Relaxed structures: Mg3ZnO4

In Mg3ZnO4, every Zn atom was replaced by Cd or Hg. Each began in the structure of Mg3ZnO4, and the atoms and the lattice relaxed within its symmetry.

Mg3ZnO4 (Imm2), relaxed in r2SCAN (VASP):
{"group": "Imm2", "cell": {"a": 3.475, "b": 8.46, "c": 6.009}, "sites": [["Mg", "2a", 0, 0, 0.6689], ["Mg", "4d", 0, 0.2494, 0.3333], ["O", "2a", 0, 0, 0.3343], ["O", "2b", 0, 0.5, 0.3322], ["O", "4d", 0, 0.2446, 0.6669], ["Zn", "2b", 0, 0.5, 0.6643]]}

Mg3ZnO4 (Imm2), relaxed in optPBE-vdW (VASP):
{"group": "Imm2", "cell": {"a": 3.511, "b": 8.618, "c": 6.066}, "sites": [["Mg", "2a", 0, 0, 0.6693], ["Mg", "4d", 0, 0.2493, 0.3332], ["O", "2a", 0, 0, 0.3348], ["O", "2b", 0, 0.5, 0.3315], ["O", "4d", 0, 0.2435, 0.667], ["Zn", "2b", 0, 0.5, 0.664]]}

Mg3CdO4 (Imm2), relaxed in r2SCAN (VASP):
{"group": "Imm2", "cell": {"a": 3.562, "b": 8.711, "c": 6.276}, "sites": [["Cd", "2b", 0, 0.5, 0.6594], ["Mg", "2a", 0, 0, 0.6669], ["Mg", "4d", 0, 0.2505, 0.3351], ["O", "2a", 0, 0, 0.3558], ["O", "2b", 0, 0.5, 0.3123], ["O", "4d", 0, 0.2383, 0.6677]]}

Mg3CdO4 (Imm2), relaxed in optPBE-vdW (VASP):
{"group": "Imm2", "cell": {"a": 3.597, "b": 8.857, "c": 6.326}, "sites": [["Cd", "2b", 0, 0.5, 0.6592], ["Mg", "2a", 0, 0, 0.6674], ["Mg", "4d", 0, 0.2503, 0.335], ["O", "2a", 0, 0, 0.3559], ["O", "2b", 0, 0.5, 0.3116], ["O", "4d", 0, 0.238, 0.6679]]}

Mg3HgO4 (Imm2), relaxed in r2SCAN (VASP):
{"group": "Imm2", "cell": {"a": 3.55, "b": 8.923, "c": 6.332}, "sites": [["Hg", "2b", 0, 0.5, 0.6481], ["Mg", "2a", 0, 0, 0.6685], ["Mg", "4d", 0, 0.2478, 0.3372], ["O", "2a", 0, 0, 0.3616], ["O", "2b", 0, 0.5, 0.3052], ["O", "4d", 0, 0.2329, 0.671]]}

Mg3HgO4 (Imm2), relaxed in optPBE-vdW (VASP):
{"group": "Imm2", "cell": {"a": 3.588, "b": 9.086, "c": 6.38}, "sites": [["Hg", "2b", 0, 0.5, 0.6477], ["Mg", "2a", 0, 0, 0.6694], ["Mg", "4d", 0, 0.2471, 0.3372], ["O", "2a", 0, 0, 0.362], ["O", "2b", 0, 0.5, 0.3038], ["O", "4d", 0, 0.2325, 0.6714]]}

Mg3CdO4 (Imm2), held on the lattice of Mg3ZnO4, relaxed in r2SCAN (VASP):
{"group": "Imm2", "cell": {"a": 3.475, "b": 8.46, "c": 6.009}, "sites": [["Cd", "2b", 0, 0.5, 0.658], ["Mg", "2a", 0, 0, 0.6697], ["Mg", "4d", 0, 0.2496, 0.3348], ["O", "2a", 0, 0, 0.3556], ["O", "2b", 0, 0.5, 0.3069], ["O", "4d", 0, 0.2375, 0.6701]]}

Mg3CdO4 (Imm2), held on the lattice of Mg3ZnO4, relaxed in optPBE-vdW (VASP):
{"group": "Imm2", "cell": {"a": 3.511, "b": 8.619, "c": 6.065}, "sites": [["Cd", "2b", 0, 0.5, 0.6579], ["Mg", "2a", 0, 0, 0.67], ["Mg", "4d", 0, 0.2493, 0.3348], ["O", "2a", 0, 0, 0.3556], ["O", "2b", 0, 0.5, 0.3067], ["O", "4d", 0, 0.2374, 0.6702]]}
